Relaxed structures: TaPd2

In TaPd2, a fraction x of the Pd atoms was replaced by Ag. Every composition used one cell of 6 atoms with 4 of these sites, and the atoms and the lattice relaxed.

Ta2AgPd3 (Pm), relaxed in r2SCAN (our DFT code):
{"group": "Pm", "cell": {"a": 4.842, "b": 4.627, "c": 4.887, "beta": 119.18}, "sites": [["Ag", "1a", 0.6509, 0, 0.6407], ["Pd", "1a", 0.3221, 0, 0.9788], ["Pd", "1b", 0.3394, 0.5, 0.3542], ["Pd", "1b", 0.6779, 0.5, 0.0194], ["Ta", "1a", 0.9865, 0, 0.2964], ["Ta", "1b", 0.0233, 0.5, 0.7105]]}

TaAgPd (Ama2), relaxed in SOGGA (VASP):
{"group": "Ama2", "cell": {"a": 4.621, "b": 4.873, "c": 8.408}, "sites": [["Ag", "4b", 0.25, 0.183, 0.1692], ["Pd", "4b", 0.25, 0.1816, 0.834], ["Ta", "4b", 0.25, 0.1915, 0.4968]]}

TaAgPd (Ama2), relaxed in r2SCAN (our DFT code):
{"group": "Ama2", "cell": {"a": 4.66, "b": 4.922, "c": 8.501}, "sites": [["Ag", "4b", 0.25, 0.1827, 0.1693], ["Pd", "4b", 0.25, 0.1814, 0.8341], ["Ta", "4b", 0.25, 0.1903, 0.4966]]}

TaAgPd (Ama2), relaxed in HSE06 (our DFT code):
{"group": "Ama2", "cell": {"a": 4.67, "b": 4.918, "c": 8.492}, "sites": [["Ag", "4b", 0.25, 0.185, 0.1693], ["Pd", "4b", 0.25, 0.183, 0.8342], ["Ta", "4b", 0.25, 0.1924, 0.4965]]}

TaAgPd (Ama2), relaxed in HISS (our DFT code):
{"group": "Ama2", "cell": {"a": 4.661, "b": 4.906, "c": 8.486}, "sites": [["Ag", "4b", 0.25, 0.1849, 0.1695], ["Pd", "4b", 0.25, 0.1831, 0.8339], ["Ta", "4b", 0.25, 0.1926, 0.4966]]}

Ta2Ag3Pd (Pm), relaxed in r2SCAN (our DFT code):
{"group": "Pm", "cell": {"a": 4.922, "b": 4.683, "c": 4.982, "beta": 119.3}, "sites": [["Ag", "1a", 0.0003, 0, 0.3443], ["Ag", "1b", 0.002, 0.5, 0.6563], ["Ag", "1b", 0.6601, 0.5, 0.9931], ["Pd", "1a", 0.3359, 0, 0.007], ["Ta", "1a", 0.669, 0, 0.6818], ["Ta", "1b", 0.3327, 0.5, 0.3175]]}

TaAg2 (Cmcm), relaxed in SOGGA (VASP):
{"group": "Cmcm", "cell": {"a": 8.469, "b": 5.026, "c": 4.687}, "sites": [["Ag", "8g", 0.1688, 0.1637, 0.75], ["Ta", "4c", 0, 0.3386, 0.25]]}

TaAg2 (Cmcm), relaxed in HSE06 (our DFT code):
{"group": "Cmcm", "cell": {"a": 8.555, "b": 5.134, "c": 4.747}, "sites": [["Ag", "8g", 0.1692, 0.16, 0.75], ["Ta", "4c", 0, 0.347, 0.25]]}

TaAg2 (Cmcm), relaxed in HISS (our DFT code):
{"group": "Cmcm", "cell": {"a": 8.541, "b": 5.134, "c": 4.736}, "sites": [["Ag", "8g", 0.1695, 0.1591, 0.75], ["Ta", "4c", 0, 0.3479, 0.25]]}
